Computed properties of Na5H4Cl (Immm)

Na5H4Cl was modelled from Rb5H4Cl (Immm) by replacing Rb by Na.

How was it computed?
The geometry is from r2SCAN (our DFT code, 500 eV cutoff) under symmetry constraints. Values from the hybrid HSE06 (our DFT code) and PBEsol (our DFT code) follow a separate relaxation.

Computing times, on virtual CPUs of a shared AMD EPYC server
Method | k-points | One run
r2SCAN (our DFT code) | 8×8×8 | 44 s on 1 CPU
PBEsol (our DFT code) | 8×8×8 | 30 s on 1 CPU
r2SCAN+D4 (VASP) | 8×8×8 | not given
DD-PBE0 (our DFT code) | 4×4×4 | 47 s on 1 CPU
HSE06 (our DFT code) | 4×4×4 | 33 s on 1 CPU
One run is the wall time to compute the 10-atom cell from scratch, at fixed geometry with those k-points, plus any analysis of its bands, orbitals and charges, which differs between methods. One run of DD-PBE0 (our DFT code) leaves out the run for its permittivity. Semilocal runs correct the energies, forces and stresses of HSE06 (our DFT code) for a coarse k-mesh, and a single run's time leaves them out.

The HSE06 k-mesh is coarse, which can put its gap about 0.05 eV off.

Where are the atoms?
The crystal is orthorhombic (Immm). Its primitive cell in fractional coordinates:
a, b, c = 3.514, 5.164, 9.392 Å; α, β, γ = 105.96°, 100.78°, 90°
H 0.3936 0.8936 0.7871
H 0.6064 0.1064 0.2129
H 0.2049 0.7049 0.4098
H 0.7951 0.2951 0.5902
Cl 0 0.5 0
Na 0 0 0
Na 0.8019 0.8019 0.6037
Na 0.1981 0.1981 0.3963
Na 0.6162 0.6162 0.2325
Na 0.3838 0.3838 0.7675

What does the calculation predict?
Property | Method and value
Band gap (eV) | r2SCAN gives 4.48, HSE06 gives 4.93, PBEsol gives 3.73
Formation energy (eV/atom) | r2SCAN gives −0.611, HSE06 gives −0.533, PBEsol gives −0.507
Volume per atom (Å³) | r2SCAN gives 16.07, HSE06 gives 16.21, PBEsol gives 15.98
Bulk modulus (GPa) | HSE06 gives 24, PBEsol gives 24
Harmonic-mean electron mass (m_e) | r2SCAN gives 0.562
Long-wavelength refractive index | r2SCAN gives 1.66, PBEsol gives 1.75

In r2SCAN the gap is direct; the valence edge is mainly H s; the conduction edge is mainly Na s. The hybrid DD-PBE0 in our DFT code disagrees on the band gap, giving 6.49 eV.

What is known of its stability?
At 0 K, r2SCAN finds a vibration that is very soft or unstable, though local-orbital PBEsol in the program SIESTA finds no imaginary vibration at the zone centre.